Relaxed structures: YAlN2

In YAlN2, one Y atom in 8 was replaced by Ga or Pb. All runs used one cell of 32 atoms, in which the atoms and the lattice relaxed.

Ga substituting for Y in YAlN2 (Pna21), 1 in 8, relaxed in HSE06:
32
Lattice="-5.9018 0.0083 -5.2571 5.8777 -0.0095 -5.2298 -0.0016 -6.8758 -5.2442" pbc="T T T"
N 0.29 -6.194 -13.865
Y -0.591 -4.269 -13.221
Y 2.343 -6.159 -13.054
N -3.654 -5.814 -11.035
N -0.629 -4.461 -10.878
N 2.388 -6.035 -10.707
Y 0.51 -2.531 -10.582
Al -2.542 -4.301 -10.498
Al 0.387 -6.02 -10.433
Al 3.372 -4.328 -10.412
N 0.187 -6.167 -8.582
N -2.759 -4.212 -8.624
N 3.205 -4.146 -8.556
N -2.252 -1.146 -8.411
N 0.684 -2.403 -8.24
Y 2.335 -6.123 -8.108
Y -0.642 -4.237 -7.912
Al -3.389 -2.621 -7.88
Al -0.414 -0.877 -7.901
Al 2.564 -2.553 -7.839
N -3.26 -2.806 -6.012
N -0.29 -0.651 -6.039
N 2.824 -2.589 -5.934
N 5.346 -0.618 -5.925
N -0.625 -4.367 -5.582
Y -2.379 -0.822 -5.399
Y 0.681 -2.494 -5.309
Al 0.379 -5.965 -5.241
Ga 3.575 -0.907 -5.178
N -2.3 -1.063 -3.192
N 0.648 -2.322 -2.96
Al -0.525 -0.838 -2.582

Ga substituting for Y in YAlN2 (Pna21), 1 in 8, relaxed in PBEsol:
32
Lattice="-5.8964 0.0072 -5.2447 5.8719 -0.0076 -5.217 -0.0036 -6.8784 -5.2311" pbc="T T T"
N 0.292 -6.191 -13.826
Y -0.586 -4.27 -13.183
Y 2.344 -6.16 -13.023
N -3.646 -5.822 -11.013
N -0.624 -4.453 -10.852
N 2.386 -6.037 -10.684
Y 0.504 -2.527 -10.551
Al -2.538 -4.305 -10.477
Al 0.391 -6.017 -10.412
Al 3.369 -4.332 -10.39
N 0.188 -6.162 -8.554
N -2.756 -4.221 -8.598
N 3.206 -4.155 -8.527
N -2.256 -1.145 -8.387
N 0.677 -2.411 -8.225
Y 2.335 -6.126 -8.085
Y -0.642 -4.238 -7.89
Al -3.391 -2.622 -7.863
Al -0.417 -0.879 -7.884
Al 2.557 -2.553 -7.824
N -3.264 -2.802 -5.99
N -0.291 -0.656 -6.019
N 2.818 -2.587 -5.917
N 5.338 -0.617 -5.906
N -0.62 -4.362 -5.571
Y -2.381 -0.825 -5.391
Y 0.676 -2.495 -5.292
Al 0.383 -5.965 -5.234
Ga 3.563 -0.904 -5.165
N -2.303 -1.061 -3.193
N 0.64 -2.327 -2.959
Al -0.527 -0.841 -2.579

Ga substituting for Y in YAlN2 (Pna21), 1 in 8, relaxed in r2SCAN:
32
Lattice="-5.9021 0.0095 -5.2791 5.8763 -0.0106 -5.2498 -0.0011 -6.881 -5.2651" pbc="T T T"
N 0.288 -6.203 -13.927
Y -0.589 -4.271 -13.269
Y 2.343 -6.168 -13.1
N -3.658 -5.812 -11.082
N -0.632 -4.467 -10.919
N 2.385 -6.038 -10.747
Y 0.505 -2.53 -10.619
Al 0.387 -6.023 -10.474
Al -2.543 -4.304 -10.538
Al 3.371 -4.333 -10.451
N -2.765 -4.214 -8.665
N 0.183 -6.173 -8.622
N 3.203 -4.149 -8.594
N -2.247 -1.157 -8.451
N 0.688 -2.401 -8.27
Y 2.336 -6.134 -8.137
Y -0.643 -4.238 -7.938
Al -3.391 -2.624 -7.91
Al 2.564 -2.558 -7.869
Al -0.414 -0.879 -7.932
N -0.289 -0.646 -6.07
N -3.259 -2.813 -6.042
N 2.83 -2.594 -5.964
N 5.341 -0.611 -5.955
N -0.626 -4.371 -5.601
Y -2.382 -0.821 -5.417
Al 0.379 -5.967 -5.261
Y 0.683 -2.492 -5.324
Ga 3.574 -0.91 -5.198
N -2.297 -1.07 -3.207
N 0.651 -2.315 -2.969
Al -0.525 -0.838 -2.591

Pb substituting for Y in YAlN2 (Pna21), 1 in 8, spin-polarized, relaxed in HSE06:
32
Lattice="-5.9443 0.015 -5.3199 5.908 0.0002 -5.2791 -0.0095 -6.981 -5.2896" pbc="T T T"
N 0.216 -6.283 -13.998
Y -0.647 -4.332 -13.326
N 2.226 -5.793 -11.055
N -3.666 -5.922 -11.031
N -0.69 -4.542 -10.989
Y 0.528 -2.608 -10.69
Al 0.38 -6.072 -10.562
Al -2.565 -4.39 -10.586
Al 3.362 -4.337 -10.547
N 0.214 -6.262 -8.685
N -2.758 -4.183 -8.714
N 3.207 -4.226 -8.681
N 0.647 -2.433 -8.367
Y -3.581 -6.175 -8.057
N -2.295 -1.089 -8.148
Y 2.322 -6.158 -8.037
Y -0.645 -4.307 -8.013
Al 2.546 -2.613 -7.983
Al -3.421 -2.632 -7.885
Al -0.395 -0.883 -7.903
N 2.74 -2.851 -6.112
N 5.589 -0.65 -6.053
N -3.278 -2.794 -6.019
N -0.2 -0.692 -6.04
N -0.65 -4.485 -5.677
Y -2.343 -0.842 -5.473
Al 0.384 -6.068 -5.268
Y 0.667 -2.613 -5.344
Pb 3.504 -0.844 -5.279
N -2.307 -1.087 -3.18
N 0.652 -2.416 -3.004
Al -0.473 -0.872 -2.661

Pb substituting for Y in YAlN2 (Pna21), 1 in 8, spin-polarized, relaxed in PBEsol:
32
Lattice="-5.9372 0.0089 -5.3042 5.906 0.0023 -5.2692 -0.0118 -6.9888 -5.2794" pbc="T T T"
N 0.224 -6.289 -13.962
Y -0.638 -4.342 -13.29
N -3.653 -5.935 -11.012
N 2.23 -5.808 -11.026
N -0.682 -4.538 -10.967
Y 0.532 -2.615 -10.66
Al -2.56 -4.401 -10.563
Al 0.382 -6.076 -10.542
Al 3.366 -4.348 -10.528
N 0.212 -6.264 -8.664
N -2.754 -4.199 -8.687
N 3.211 -4.233 -8.657
N 0.639 -2.444 -8.35
N -2.304 -1.085 -8.122
Y -3.574 -6.184 -8.029
Y 2.32 -6.158 -8.02
Y -0.643 -4.316 -7.994
Al 2.539 -2.614 -7.969
Al -3.423 -2.637 -7.871
Al -0.397 -0.888 -7.887
N 2.723 -2.853 -6.095
N -3.275 -2.796 -5.999
N -0.203 -0.698 -6.019
N -0.647 -4.492 -5.671
Y -2.346 -0.845 -5.455
Al 0.393 -6.073 -5.264
Y 0.653 -2.623 -5.335
Pb 3.508 -0.845 -5.269
N -2.312 -1.084 -3.172
N 0.644 -2.429 -3.011
Al -0.469 -0.877 -2.662
N -0.289 -0.657 -0.777

Pb substituting for Y in YAlN2 (Pna21), 1 in 8, spin-polarized, relaxed in r2SCAN:
32
Lattice="-5.9451 0.0132 -5.3438 5.9073 0.0012 -5.3011 -0.0119 -6.9906 -5.3131" pbc="T T T"
N 0.21 -6.296 -14.065
Y -0.65 -4.337 -13.379
N -3.671 -5.927 -11.078
N 2.219 -5.792 -11.103
N -0.696 -4.553 -11.036
Y 0.521 -2.611 -10.733
Al 0.378 -6.078 -10.608
Al -2.568 -4.4 -10.63
Al 3.359 -4.344 -10.592
N -2.765 -4.185 -8.759
N 0.207 -6.274 -8.732
N 3.202 -4.229 -8.726
N 0.647 -2.432 -8.404
N -2.294 -1.096 -8.17
Y -3.582 -6.187 -8.088
Y 2.319 -6.167 -8.067
Y -0.647 -4.311 -8.044
Al 2.542 -2.619 -8.018
Al -3.425 -2.636 -7.918
Al -0.395 -0.885 -7.935
N 2.737 -2.869 -6.15
N -3.28 -2.803 -6.051
N -0.194 -0.689 -6.072
N -0.655 -4.495 -5.7
Y -2.344 -0.844 -5.494
Y 0.666 -2.619 -5.363
Al 0.384 -6.074 -5.29
Pb 3.502 -0.846 -5.299
N -2.304 -1.097 -3.194
N 0.654 -2.414 -3.016
Al -0.472 -0.873 -2.673
N -0.307 -0.642 -0.79
